Relaxed structures: LiOH

One point defect at a time was put into a sheet of LiOH: H vacancy; O vacancy; Li vacancy. The perfect cell has 24 atoms. Its lattice was held, and the atoms relaxed.

A sheet of LiOH, relaxed in PBE (VASP):
24
Lattice="7.141 0 0 0 7.141 0 0 0 16.6553" pbc="T T F"
H 0 1.785 6.517
H 3.57 1.785 6.517
H 0 5.356 6.517
H 3.57 5.356 6.517
O 0 1.785 7.485
O 3.57 1.785 7.485
O 0 5.356 7.485
O 3.57 5.356 7.485
Li 0 0 8.328
Li 3.57 0 8.328
Li 1.785 1.785 8.328
Li 5.356 1.785 8.328
Li 0 3.57 8.328
Li 3.57 3.57 8.328
Li 1.785 5.356 8.328
Li 5.356 5.356 8.328
O 1.785 0 9.17
O 5.356 0 9.17
O 1.785 3.57 9.17
O 5.356 3.57 9.17
H 1.785 0 10.139
H 5.356 0 10.139
H 1.785 3.57 10.139
H 5.356 3.57 10.139

A sheet of LiOH, relaxed in PBE+D3(BJ) (CP2K):
24
Lattice="7.1844 0 0 0 7.1844 0 0 0 16.6553" pbc="T T F"
H 0 1.796 6.513
H 3.592 1.796 6.513
H 0 5.388 6.513
H 3.592 5.388 6.513
O 0 1.796 7.487
O 3.592 1.796 7.487
O 0 5.388 7.487
O 3.592 5.388 7.487
Li 0 0 8.328
Li 3.592 0 8.328
Li 1.796 1.796 8.328
Li 5.388 1.796 8.328
Li 0 3.592 8.328
Li 3.592 3.592 8.328
Li 1.796 5.388 8.328
Li 5.388 5.388 8.328
O 1.796 0 9.169
O 5.388 0 9.169
O 1.796 3.592 9.169
O 5.388 3.592 9.169
H 1.796 0 10.142
H 5.388 0 10.142
H 1.796 3.592 10.142
H 5.388 3.592 10.142

A neutral H vacancy in a sheet of LiOH, 24-atom cell, spin-polarized, relaxed in PBE (VASP):
23
Lattice="7.141 0 0 0 7.141 0 0 0 16.6553" pbc="T T F"
H 3.572 1.787 6.518
H 7.139 1.787 6.518
H 3.572 5.354 6.518
H 7.139 5.354 6.518
O 3.577 1.792 7.487
O 7.134 1.792 7.487
O 3.577 5.349 7.487
O 7.134 5.349 7.487
Li 3.602 0 8.336
Li 7.109 0 8.336
Li 1.785 1.817 8.336
Li 5.356 1.791 8.343
Li 3.576 3.57 8.343
Li 7.135 3.57 8.343
Li 1.785 5.324 8.336
Li 5.356 5.35 8.343
O 1.785 0 9.012
O 5.356 0 9.176
O 1.785 3.57 9.176
O 5.356 3.57 9.179
H 5.356 0 10.145
H 1.785 3.57 10.145
H 5.356 3.57 10.148

A neutral H vacancy in a sheet of LiOH, 24-atom cell, spin-polarized, relaxed in PBE+D3(BJ) (CP2K):
23
Lattice="7.1844 0 0 0 7.1844 0 0 0 16.6553" pbc="T T F"
H 3.601 1.805 6.515
H 7.176 1.805 6.515
H 3.601 5.38 6.515
H 7.176 5.38 6.515
O 3.6 1.804 7.488
O 7.176 1.804 7.488
O 3.6 5.38 7.488
O 7.176 5.38 7.488
Li 3.627 0 8.333
Li 7.15 0 8.333
Li 1.796 1.831 8.333
Li 5.388 1.804 8.346
Li 3.6 3.592 8.346
Li 7.177 3.592 8.346
Li 1.796 5.354 8.333
Li 5.388 5.381 8.346
O 1.796 0 9.008
O 5.388 0 9.174
O 1.796 3.592 9.174
O 5.388 3.592 9.182
H 5.388 0 10.147
H 1.796 3.592 10.147
H 5.388 3.592 10.156

A neutral O vacancy in a sheet of LiOH, 24-atom cell, relaxed in PBE (VASP):
23
Lattice="7.141 0 0 0 7.141 0 0 0 16.6553" pbc="T T F"
H 3.576 1.791 6.572
H 7.135 1.791 6.572
H 3.576 5.35 6.572
H 7.135 5.35 6.572
O 3.574 1.789 7.541
O 7.137 1.789 7.541
O 3.574 5.352 7.541
O 7.137 5.352 7.541
Li 3.587 0 8.346
Li 7.124 0 8.346
Li 1.785 1.802 8.346
Li 1.785 5.339 8.346
Li 5.356 1.791 8.398
Li 3.576 3.57 8.398
Li 7.135 3.57 8.398
Li 5.356 5.35 8.398
H 1.785 0 9.075
O 5.356 0 9.203
O 1.785 3.57 9.203
O 5.356 3.57 9.232
H 5.356 0 10.172
H 1.785 3.57 10.172
H 5.356 3.57 10.201

A neutral O vacancy in a sheet of LiOH, 24-atom cell, relaxed in PBE+D3(BJ) (CP2K):
23
Lattice="7.1844 0 0 0 7.1844 0 0 0 16.6553" pbc="T T F"
H 3.605 1.809 6.568
H 7.172 1.809 6.568
H 3.605 5.376 6.568
H 7.172 5.376 6.568
O 3.6 1.804 7.541
O 7.177 1.804 7.541
O 3.6 5.381 7.541
O 7.177 5.381 7.541
Li 3.605 0 8.345
Li 7.171 0 8.345
Li 1.796 1.809 8.345
Li 1.796 5.375 8.345
Li 5.388 1.803 8.401
Li 3.599 3.592 8.401
Li 7.177 3.592 8.401
Li 5.388 5.381 8.401
H 1.796 0 9.061
O 5.388 0 9.202
O 1.796 3.592 9.202
O 5.388 3.592 9.237
H 5.388 0 10.176
H 1.796 3.592 10.176
H 5.388 3.592 10.211

A neutral Li vacancy in a sheet of LiOH, 24-atom cell, spin-polarized, relaxed in PBE (VASP):
23
Lattice="7.141 0 0 0 7.141 0 0 0 16.6553" pbc="T T F"
H 6.958 5.243 6.22
H 3.755 5.574 6.538
H 3.799 1.721 6.707
H 0.077 0.682 7.213
O 7.094 5.263 7.178
O 3.632 5.504 7.497
O 0.135 1.545 7.672
O 3.724 1.799 7.671
Li 1.691 5.47 7.974
Li 0.012 3.602 8.162
Li 1.929 1.938 8.332
Li 3.704 3.713 8.33
Li 5.522 5.526 8.325
Li 3.599 0.017 8.492
Li 5.464 1.7 8.678
O 1.526 0.142 8.978
O 1.792 3.734 8.99
O 5.498 3.64 9.159
H 0.655 0.081 9.424
O 5.266 7.1 9.47
H 1.711 3.814 9.953
H 5.569 3.764 10.118
H 5.247 6.963 10.428

A neutral Li vacancy in a sheet of LiOH, 24-atom cell, spin-polarized, relaxed in PBE+D3(BJ) (CP2K):
23
Lattice="7.1844 0 0 0 7.1844 0 0 0 16.6553" pbc="T T F"
H 6.982 5.36 6.161
H 3.799 5.7 6.591
H 3.823 1.635 6.785
O 7.129 5.374 7.122
H 0.062 0.579 7.212
O 3.662 5.579 7.548
O 0.126 1.472 7.628
O 3.746 1.774 7.747
Li 0.004 3.643 8.029
Li 1.687 5.55 7.95
Li 1.908 1.918 8.331
Li 3.728 3.736 8.33
Li 5.586 5.591 8.324
Li 3.638 0.01 8.623
Li 5.542 1.696 8.702
O 1.765 3.759 8.912
O 1.456 0.134 9.023
O 5.574 3.669 9.105
H 0.562 0.067 9.437
O 5.374 7.134 9.525
H 1.624 3.84 9.873
H 5.696 3.807 10.062
H 5.362 6.987 10.487
